Tetragonal GdCo9Si2 from first principles

The starting structure is a calculated one from the Open Quantum Materials Database.

Our DFT code relaxed the cell in PBEsol, with our DFT code's soft PAW datasets, plane waves to 420 eV, Gaussian smearing of 0.1 eV. That geometry also served for r2SCAN (VASP) and rMS-RPBEl (VASP). A copy was also relaxed with the machine-learned potential PET-OMat-S.

Computing times, on virtual CPUs of a shared AMD EPYC server
Method | k-points | One run
PBEsol (our DFT code) | 6×6×6 | 2.6 min on 2 CPUs
r2SCAN (VASP) | 6×6×6 | not given
rMS-RPBEl (VASP) | 6×6×6 | not given
PET-OMat-S | n/a | under 1 s on 1 CPU
PBEsol+DMFT (w2dynamics) | 6×6×6 | not given
One run is the wall time to compute the 24-atom cell from scratch, at fixed geometry with those k-points, plus any analysis of its bands, orbitals and charges, which differs between methods. DMFT's k-points and times are for primitive cells, which can have fewer atoms, and one run covers its bands and all the iterations of its loop.

PBEsol: Without U the 4f levels lie too near the Fermi level. r2SCAN: Without U the 4f levels lie too near the Fermi level. rMS-RPBEl: Without U the 4f levels lie too near the Fermi level. rMS-RPBEl is a regularised meta-GGA “made simple”, meant for molecules on metals. The density of states is a broadened average over interpolated bands, and can be 20% or more from the value at the Fermi level itself. The spins were started parallel, and another order may lie lower.

Property | Method and value
Formation energy (eV/atom) | PBEsol gives −0.341, PET-OMat-S gives −0.303
Bulk modulus (GPa) | PBEsol gives 199, PET-OMat-S gives 159
Density of states within 0.4 eV of E_F (states/eV per atom) | PBEsol gives 1.24, r2SCAN gives 0.99, rMS-RPBEl gives 0.99
Shear modulus (GPa) | PBEsol gives 91, PET-OMat-S gives 75

At 0 K, PBEsol finds no imaginary vibration at the zone centre.

Tetragonal, I41/amd (No. 141, origin choice 1), with a = 9.535 Å, c = 6.188 Å
Si 8d (1/4, 0, 0.375)
Co 4b (0, 0, 1/2), 32i (0.294, 0.124, 0.058)
Gd 4a (0, 0, 0)